Relaxed structures: InAlPSb

Biaxial strain was applied to InAlPSb in the (10-10) plane. Positive strain is tensile. Indices refer to the conventional cell of the ordered crystal (P3m1). The atoms and the rest of the lattice relaxed, so that the only stress is the imposed one.

InAlPSb (P3m1), -1% biaxial strain in the (10-10) plane, relaxed in PBE (VASP):
{"group": "Cm", "cell": {"a": 7.425, "b": 4.211, "c": 7.064, "beta": 90.02}, "sites": [["Al", "2a", 0.0014, 0, 0.5235], ["In", "2a", 0.1664, 0.5, 0.9722], ["P", "2a", 0.1689, 0.5, 0.6087], ["Sb", "2a", 0.4967, 0.5, 0.1456]]}

InAlPSb (P3m1), +1% biaxial strain in the (10-10) plane, relaxed in PBE (VASP):
{"group": "Cm", "cell": {"a": 7.314, "b": 4.296, "c": 7.207, "beta": 90.04}, "sites": [["Al", "2a", 0.001, 0, 0.5215], ["In", "2a", 0.3334, 0, 0.9717], ["P", "2a", 0.3351, 0, 0.611], ["Sb", "2a", 0.4972, 0.5, 0.1458]]}

InAlPSb (P3m1), +2% biaxial strain in the (10-10) plane, relaxed in PBE (VASP):
{"group": "Cm", "cell": {"a": 7.262, "b": 4.339, "c": 7.278, "beta": 90.08}, "sites": [["Al", "2a", 0.4982, 0.5, 0.4791], ["In", "2a", 0.1664, 0.5, 0.0287], ["P", "2a", 0.1633, 0.5, 0.3881], ["Sb", "2a", 0.0054, 0, 0.8541]]}

InAlPSb (P3m1), +2% biaxial strain in the (10-10) plane, other dimensions held, relaxed in PBE (VASP):
{"group": "Cm", "cell": {"a": 7.368, "b": 4.339, "c": 7.278, "beta": 90.0}, "sites": [["Al", "2a", 0.0012, 0, 0.4792], ["In", "2a", 0.3335, 0, 0.0276], ["P", "2a", 0.3351, 0, 0.3881], ["Sb", "2a", 0.4968, 0.5, 0.8551]]}
